Orthorhombic AlB3Sb2P2 from first principles

This crystal was modelled from AlB3N2P2 (Pmm2; itself made from BN by substitution) by replacing N by Sb.

We optimised the atoms and lattice with plane-wave PBE+D3(BJ) in our DFT code, keeping the symmetry.

Computing times, on virtual CPUs of a shared Intel Xeon (Granite Rapids) server
Method | k-points | One run
PBE+D3(BJ) (our DFT code) | 11×6×7 | 1.8 min on 1 CPU
r2SCAN+rVV10 (VASP) | 11×6×7 | not given
HSE06 (our DFT code) | 6×3×4 | 2.8 min on 2 CPUs
One run is the wall time to compute the 8-atom cell from scratch, at fixed geometry with those k-points, plus any analysis of its bands, orbitals and charges, which differs between methods.

An atom moved by 0.9 Å as the cell relaxed, so its bonds may not be those that it was built with. A machine-learned potential finds that this structure, once disturbed, distorts and gains at least 373 meV per atom. The density of states is a broadened average over interpolated bands, and can be 20% or more from the value at the Fermi level itself. The formation energy's elemental references include orthorhombic P.

The crystal is orthorhombic (Pmm2). Its primitive cell in POSCAR format:
AlB3Sb2P2
1.0
3.4805 0 0
0 6.7873 0
0 0 6.5473
B Sb Al P
3 2 1 2
Direct
0.5 0.5 0.9668
0.5 0 0.3118
0 0.5 0.5282
0.5 0 0.6268
0.5 0.5 0.3283
0 0 0.8763
0 0 0.2048
0 0.5 0.8238

In PBE+D3(BJ) it is unstable against its elements.

Property | PBE+D3(BJ)
Formation energy (eV/atom) | 0.695
Volume per atom (Å³) | 19.33
Density of states at E_F (states/eV per atom) | 0.19

It has no band gap in PBE+D3(BJ), and the states at the Fermi level are mainly B p and Sb p.